Relaxed structures: La6GeSe5

In La6GeSe5, one Se atom in 15 (site 3 of 3) was replaced by P, S or I. All runs used one cell of 36 atoms, in which the atoms and the lattice relaxed.

La6GeSe5 (C2/m), relaxed in HSE06:
{"group": "C2/m", "cell": {"a": 7.484, "b": 12.989, "c": 7.502, "beta": 109.45}, "sites": [["Ge", "2a", 0, 0, 0], ["La", "4i", 0.2452, 0, 0.7552], ["La", "8j", 0.245, 0.1631, 0.2456], ["Se", "2d", 0, 0.5, 0.5], ["Se", "4g", 0, 0.3329, 0], ["Se", "4h", 0, 0.1675, 0.5]]}

La6GeSe5 (C2/m), relaxed in HSE12s:
{"group": "C2/m", "cell": {"a": 7.491, "b": 13.003, "c": 7.509, "beta": 109.43}, "sites": [["Ge", "2a", 0, 0, 0], ["La", "4i", 0.2451, 0, 0.7552], ["La", "8j", 0.245, 0.163, 0.2456], ["Se", "2d", 0, 0.5, 0.5], ["Se", "4g", 0, 0.3329, 0], ["Se", "4h", 0, 0.1675, 0.5]]}

P substituting for Se (site 3 of 3) in La6GeSe5 (C2/m), 1 in 15, relaxed in r2SCAN:
36
Lattice="1.2579 -6.5145 7.0922 1.2579 6.5145 7.0922 -10.0301 0 7.0925" pbc="T T T"
Ge 0.004 -0.017 0.018
La 0.104 -4.381 5.297
La -0.045 -0.008 5.35
La -3.739 2.126 5.345
La -3.735 -2.136 5.356
Se -2.505 -4.341 7.092
Ge -2.505 0.001 7.092
Se -6.264 2.172 7.101
Se 1.254 2.172 7.084
Se -2.505 4.338 7.092
La -1.199 -6.51 8.825
La -1.275 -2.136 8.829
La -4.964 -0.008 8.835
La -8.805 2.125 8.828
La -1.271 2.126 8.839
La -8.758 -2.192 8.888
P -7.52 -4.321 10.639
Se 0.01 -4.332 10.64
Se -3.749 -2.183 10.636
Se -7.52 0.013 10.639
Se -0.002 -0.006 10.641
Se -3.761 2.183 10.636
Se -7.52 4.322 10.639
Se -0.003 4.332 10.641
Se -3.749 6.508 10.636
La -6.345 -6.445 12.385
La -6.281 -2.192 12.389
La 1.288 -2.121 12.443
La -6.235 2.125 12.449
La -2.552 0.005 12.452
Se -8.767 -2.156 14.204
Ge -5.014 -0.017 14.167
Se -5.014 4.359 14.165
La -3.782 -2.121 15.926
La -7.437 0.069 15.985
La -3.856 2.134 15.98

P substituting for Se (site 3 of 3) in La6GeSe5 (C2/m), 1 in 15, relaxed in PBEsol:
36
Lattice="1.2374 -6.4188 6.9902 1.2374 6.4188 6.9902 -9.8741 0 6.9919" pbc="T T T"
Ge 0.003 -0.017 0.019
Se -1.231 2.142 3.498
La 0.084 -4.302 5.219
La -3.687 -2.12 5.265
La -0.024 -0.007 5.263
La -3.691 2.112 5.257
Se -2.466 -4.277 6.991
Ge -2.466 0.001 6.991
Se -6.168 2.14 6.997
Se 1.235 2.14 6.984
Se -2.466 4.274 6.991
La -1.246 -2.12 8.716
La -4.909 -0.007 8.718
La -8.657 2.112 8.717
La -1.241 2.112 8.725
La -8.619 -2.167 8.767
P -7.403 -4.264 10.487
Se -3.694 -2.144 10.482
Se -7.403 0.01 10.487
Se 0.001 -0.004 10.487
Se -3.702 2.142 10.484
Se -7.403 4.269 10.487
Se -0.001 4.275 10.49
Se -3.696 6.414 10.484
La -6.226 -6.358 12.205
La -6.188 -2.167 12.207
La 1.256 -2.109 12.251
La -2.492 0.003 12.26
La -6.15 2.112 12.257
Se -8.63 -2.125 14
Ge -4.936 -0.017 13.962
Se -4.939 4.294 13.963
La -3.714 -2.109 15.711
La 0.034 0.003 15.702
La -7.343 0.061 15.758
La -3.779 2.116 15.752

P substituting for Se (site 3 of 3) in La6GeSe5 (C2/m), 1 in 15, relaxed in HSE06:
36
Lattice="1.2526 -6.4883 7.0631 1.2526 6.4883 7.0631 -9.9838 0 7.0627" pbc="T T T"
Se -1.239 2.17 3.536
La 0.107 -4.361 5.27
La -3.716 -2.13 5.336
La -0.045 -0.015 5.33
La -3.723 2.113 5.32
Se -2.493 -4.324 7.063
Ge -9.979 -0.017 7.08
Ge -2.493 0.002 7.063
Se -6.232 2.164 7.075
Se 1.247 2.164 7.05
Se -2.493 4.316 7.063
La -1.27 -2.13 8.79
La -4.94 -0.015 8.796
La -1.263 2.113 8.805
La -8.715 -2.185 8.855
P -7.485 -4.304 10.594
Se -3.728 -2.17 10.594
Se -7.485 0.019 10.594
Se -0.004 -0.009 10.598
Se -3.747 2.17 10.59
Se -7.485 4.305 10.594
Se -0.005 4.318 10.595
Se -3.729 6.479 10.591
La -6.315 -6.411 12.33
La -6.254 -2.185 12.334
La 1.284 -2.107 12.389
La -2.538 0.007 12.406
La -6.203 2.115 12.402
Se -8.725 -2.146 14.148
Ge -4.99 -0.017 14.108
Se -4.992 4.342 14.103
La -7.514 -4.373 15.849
La 0.058 0.007 15.846
La -3.764 -2.107 15.863
La -7.402 0.077 15.921
La -3.84 2.127 15.919

P substituting for Se (site 3 of 3) in La6GeSe5 (C2/m), 1 in 15, relaxed in HSE12s:
36
Lattice="1.2541 -6.4944 7.0706 1.2541 6.4944 7.0706 -9.993 0 7.0697" pbc="T T T"
Se -1.24 2.172 3.539
La 0.107 -4.365 5.276
La -3.719 -2.132 5.342
La -0.045 -0.015 5.336
La -3.725 2.115 5.326
Se -2.495 -4.328 7.07
Ge -9.988 -0.017 7.086
Ge -2.495 0.002 7.07
Se -6.238 2.166 7.082
Se 1.248 2.166 7.059
Se -2.495 4.321 7.07
La -1.271 -2.132 8.799
La -4.945 -0.015 8.804
La -1.265 2.115 8.814
La -8.723 -2.187 8.863
P -7.491 -4.308 10.605
Se -3.731 -2.172 10.605
Se -7.491 0.019 10.605
Se -0.003 -0.009 10.609
Se -3.749 2.172 10.601
Se -7.491 4.31 10.605
Se -0.004 4.322 10.606
Se -3.733 6.486 10.602
La -6.32 -6.418 12.344
La -6.26 -2.187 12.347
La 1.286 -2.11 12.403
La -2.541 0.007 12.419
La -6.208 2.117 12.415
Ge -4.995 -0.017 14.124
Se -4.996 4.345 14.118
Se -8.733 -2.149 14.162
La -7.52 -4.377 15.866
La -3.767 -2.11 15.879
La 0.059 0.007 15.863
La -7.408 0.077 15.937
La -3.843 2.129 15.936

S substituting for Se (site 3 of 3) in La6GeSe5 (C2/m), 1 in 15, relaxed in r2SCAN:
36
Lattice="1.2552 -6.5075 7.081 1.2552 6.5075 7.081 -10.015 0 7.0825" pbc="T T T"
La -2.45 0.001 1.735
La 0.088 -4.383 5.312
La -3.731 -2.127 5.342
La -0.042 -0.003 5.344
La -3.732 2.125 5.336
Se -2.502 -4.335 7.082
Ge -10.002 -0.012 7.094
Ge -2.502 0.001 7.082
Se 1.255 2.172 7.083
Se -2.502 4.334 7.082
La -1.272 -2.127 8.821
La -4.961 -0.003 8.819
La -8.786 2.124 8.821
La -1.271 2.125 8.827
La -8.759 -2.167 8.855
S -7.509 -4.33 10.623
Se 0.008 -4.325 10.623
Se -3.756 -2.186 10.617
Se -7.509 -0.002 10.623
Se 0.004 0.002 10.628
Se -3.756 2.182 10.621
Se -7.509 4.325 10.623
Se 0.008 4.322 10.627
La -6.259 -2.167 12.391
La 1.286 -2.122 12.423
La -2.553 0.001 12.428
La -6.233 2.124 12.424
Se -5.012 4.35 14.146
Se -5.003 -4.336 14.161
Se -8.75 -2.157 14.18
Ge -5.016 -0.012 14.152
La -3.778 -2.122 15.902
La -7.436 0.047 15.944
La -3.836 2.124 15.932
Se -2.496 0.002 17.697
La -5.071 0.047 19.463

S substituting for Se (site 3 of 3) in La6GeSe5 (C2/m), 1 in 15, relaxed in PBEsol:
36
Lattice="1.2354 -6.4122 6.9769 1.2354 6.4122 6.9769 -9.8619 0 6.9793" pbc="T T T"
La -2.433 0 1.722
Se -1.228 -2.145 3.495
Se -1.228 2.141 3.49
La 0.077 -4.302 5.224
La -3.684 -2.111 5.25
La -3.685 2.111 5.244
La -0.022 -0.003 5.256
Se -2.464 -4.27 6.978
Ge -9.848 -0.014 6.993
Ge -2.464 0.002 6.978
Se 1.236 2.141 6.979
Se -2.464 4.269 6.978
La -8.614 -2.155 8.741
La -1.243 -2.111 8.706
La -4.905 -0.003 8.7
La -8.641 2.11 8.706
La -1.242 2.111 8.711
S -7.395 -4.273 10.467
Se -3.699 -2.145 10.46
Se -7.395 -0.001 10.467
Se 0.004 0.002 10.473
Se -3.699 2.141 10.465
Se -7.395 4.271 10.467
La -6.213 -6.364 12.189
La -6.175 -2.155 12.194
La 1.255 -2.108 12.228
La -2.494 0 12.233
La -6.148 2.11 12.228
Ge -4.941 -0.014 13.941
Se -4.938 4.288 13.936
Se -4.928 -4.272 13.953
Se -8.615 -2.124 13.975
La -3.711 -2.108 15.681
La -7.341 0.048 15.723
La -3.769 2.11 15.708
Se -2.461 0.002 17.436

S substituting for Se (site 3 of 3) in La6GeSe5 (C2/m), 1 in 15, relaxed in HSE06:
36
Lattice="1.2484 -6.4815 7.0513 1.2484 6.4815 7.0513 -9.9686 0 7.0542" pbc="T T T"
La 0.089 -4.367 5.29
La -3.713 -2.118 5.32
La -0.044 -0.004 5.325
La -3.713 2.114 5.312
Se -2.491 -4.316 7.052
Ge -9.955 -0.013 7.066
Ge -2.491 0.002 7.052
Se 1.247 2.165 7.052
Se -2.491 4.314 7.052
La -1.191 -6.48 8.776
La -8.72 -2.156 8.818
La -1.268 -2.118 8.785
La -4.937 -0.004 8.779
La -8.748 2.113 8.785
La -1.269 2.114 8.792
S -7.475 -4.315 10.579
Se 0.008 -4.311 10.579
Se -3.739 -2.174 10.574
Se -7.475 0 10.579
Se 0.002 0.002 10.584
Se -3.74 2.17 10.577
Se -7.475 4.309 10.579
Se 0.007 4.307 10.582
La -6.3 -6.433 12.334
La -6.23 -2.156 12.341
La 1.278 -2.11 12.369
La -2.542 0.002 12.38
La -6.202 2.113 12.374
Se -4.98 -4.316 14.104
Se -8.71 -2.15 14.123
Ge -4.994 -0.013 14.093
Se -4.991 4.332 14.087
La -3.762 -2.11 15.838
La -7.401 0.048 15.876
La -3.822 2.114 15.866
Se -2.487 0.002 17.623

S substituting for Se (site 3 of 3) in La6GeSe5 (C2/m), 1 in 15, relaxed in HSE12s:
36
Lattice="1.2503 -6.4879 7.059 1.2503 6.4879 7.059 -9.977 0 7.0607" pbc="T T T"
La 0.09 -4.372 5.295
La -3.715 -2.119 5.325
La -0.044 -0.004 5.331
La -3.715 2.116 5.318
Se -2.492 -4.32 7.06
Ge -9.964 -0.013 7.072
Ge -2.492 0.001 7.06
Se 1.25 2.168 7.06
Se -2.492 4.318 7.06
La -1.191 -6.486 8.785
La -8.728 -2.157 8.826
La -1.269 -2.119 8.794
La -4.94 -0.004 8.788
La -8.755 2.115 8.794
La -1.27 2.116 8.801
S -7.481 -4.32 10.59
Se 0.008 -4.316 10.59
Se -3.742 -2.176 10.585
Se -7.481 -0.001 10.59
Se 0.004 0.002 10.595
Se -3.743 2.172 10.588
Se -7.481 4.314 10.59
Se 0.008 4.312 10.593
La -6.305 -6.441 12.348
La -6.234 -2.157 12.354
La 1.28 -2.113 12.383
La -2.543 0.002 12.393
La -6.206 2.115 12.386
Se -4.984 -4.32 14.118
Se -8.717 -2.152 14.137
Ge -4.997 -0.013 14.108
Se -4.994 4.336 14.102
La -3.764 -2.113 15.854
La -7.407 0.047 15.891
La -3.824 2.116 15.883
Se -2.488 0.002 17.642

I substituting for Se (site 3 of 3) in La6GeSe5 (C2/m), 1 in 15, relaxed in r2SCAN:
36
Lattice="1.2548 -6.5423 7.1354 1.2548 6.5423 7.1354 -10.0545 0 7.1444" pbc="T T T"
Se -5.022 -0.003 3.583
La -3.748 -2.133 5.391
La -0.053 -0.001 5.383
La -3.747 2.132 5.397
La -7.525 -0.114 5.486
Se -2.515 -4.357 7.138
Se 1.233 -2.226 7.087
Ge -2.515 0.001 7.138
Se -6.281 2.185 7.143
Se 1.251 2.185 7.134
Se -2.515 4.357 7.138
Se -6.263 -2.226 7.189
La -8.889 -2.033 8.813
La -1.214 -6.54 8.886
La -1.282 -2.133 8.885
La -4.977 -0.001 8.894
La -1.283 2.132 8.879
I -7.542 -4.355 10.711
Se -0.004 -4.346 10.705
Se -3.764 -2.187 10.724
Se -7.542 0.004 10.711
Se -0.008 -0.003 10.694
Se -3.771 2.196 10.707
Se -7.542 4.344 10.711
Se -0.011 4.355 10.689
La 1.278 -2.134 12.514
La -2.561 0.002 12.526
La -6.263 2.142 12.537
La -6.196 -2.033 12.608
La 1.141 2.138 12.574
Ge 2.486 0.038 14.23
Ge -5.006 0.038 14.318
La -7.559 -0.114 15.935
La -7.567 -4.401 16.019
La -3.799 -2.134 16.034
La -3.661 2.138 15.974

I substituting for Se (site 3 of 3) in La6GeSe5 (C2/m), 1 in 15, relaxed in PBEsol:
36
Lattice="1.2375 -6.4456 7.022 1.2375 6.4456 7.022 -9.9036 0 7.0287" pbc="T T T"
Se -4.944 -0.005 3.525
La -3.701 -2.119 5.29
La -0.033 0 5.282
La -3.699 2.118 5.296
La -7.393 -0.107 5.38
Se -2.476 -4.292 7.024
Se 1.214 -2.195 6.973
Ge -2.476 -0.001 7.024
Se 1.233 2.154 7.02
Se -2.476 4.293 7.024
Se -6.167 -2.195 7.075
La -8.742 -2.023 8.69
La -1.252 -2.119 8.758
La -4.92 0 8.766
La -1.254 2.118 8.753
Se -0.002 -4.289 10.534
Se -7.428 0.004 10.539
Se -0.008 -0.005 10.523
Se -3.713 2.157 10.537
Se -7.428 4.288 10.539
Se -0.011 4.3 10.517
Se -3.704 -2.145 10.553
La 1.251 -2.118 12.3
La -2.502 0.003 12.315
La -6.176 2.125 12.322
La 1.122 2.123 12.348
La -6.114 -2.023 12.387
Ge 2.454 0.04 14
Se -4.948 -4.292 14.05
Ge -4.931 0.04 14.093
La -7.463 -0.107 15.697
La -3.6 2.123 15.744
La -7.443 -4.321 15.777
La -3.729 -2.118 15.792
La 0.025 0.003 15.778
I -6.191 2.141 17.561

I substituting for Se (site 3 of 3) in La6GeSe5 (C2/m), 1 in 15, relaxed in HSE06:
36
Lattice="1.2463 -6.5146 7.1114 1.2463 6.5146 7.1114 -10.0036 0 7.1234" pbc="T T T"
Se -5 -0.002 3.572
La -3.73 -2.12 5.377
La -0.053 -0.001 5.372
La -3.732 2.122 5.385
La -7.485 -0.119 5.485
Se -2.504 -4.336 7.115
Se 1.224 -2.223 7.058
Ge -2.504 0.001 7.115
Se 1.244 2.179 7.113
Se -2.504 4.337 7.115
Se -6.231 -2.223 7.173
La -8.847 -2.02 8.785
La -1.275 2.122 8.846
La -1.278 -2.12 8.854
La -4.954 -0.001 8.858
Se -0.007 -4.329 10.67
Se -3.748 -2.176 10.688
Se -7.505 0.003 10.677
Se -0.007 -0.002 10.659
Se -3.754 2.185 10.672
Se -7.505 4.334 10.677
Se -0.013 4.339 10.654
La 1.274 -2.123 12.476
La -2.554 0.001 12.49
La -6.237 2.132 12.501
La 1.126 2.128 12.537
La -6.164 -2.02 12.57
Se -5.005 -4.336 14.229
Ge 2.467 0.041 14.181
Ge -4.981 0.041 14.273
La -7.526 -0.12 15.869
La -3.641 2.128 15.916
La -7.528 -4.383 15.965
La -3.789 -2.123 15.977
La 0.039 0.001 15.964
I -6.259 2.169 17.789

I substituting for Se (site 3 of 3) in La6GeSe5 (C2/m), 1 in 15, relaxed in HSE12s:
36
Lattice="1.2484 -6.522 7.1181 1.2484 6.522 7.1181 -10.0131 0 7.1289" pbc="T T T"
Se -5.005 -0.002 3.574
La -3.732 -2.122 5.38
La -0.053 -0.001 5.377
La -3.735 2.124 5.389
La -7.491 -0.121 5.49
Se -2.505 -4.341 7.122
Se 1.226 -2.226 7.065
Ge -2.505 0.001 7.122
Se 1.247 2.181 7.12
Se -2.505 4.341 7.122
Se -6.237 -2.226 7.179
La -8.856 -2.021 8.793
La -1.279 -2.122 8.863
La -4.958 -0.001 8.867
La -1.276 2.124 8.855
Se -0.006 -4.335 10.679
Se -3.751 -2.178 10.698
Se -7.512 0.003 10.686
Se -0.006 -0.002 10.669
Se -3.756 2.187 10.682
Se -7.512 4.34 10.686
Se -0.012 4.344 10.664
La 1.277 -2.125 12.487
La -2.555 0 12.501
La -6.241 2.134 12.511
La 1.128 2.13 12.55
La -6.168 -2.021 12.579
Se -5.009 -4.341 14.241
Ge 2.471 0.041 14.195
Ge -4.985 0.041 14.285
La -7.533 -0.121 15.882
La -3.642 2.13 15.93
La -7.534 -4.388 15.98
La -3.791 -2.125 15.993
La 0.041 0 15.979
I -6.264 2.17 17.804
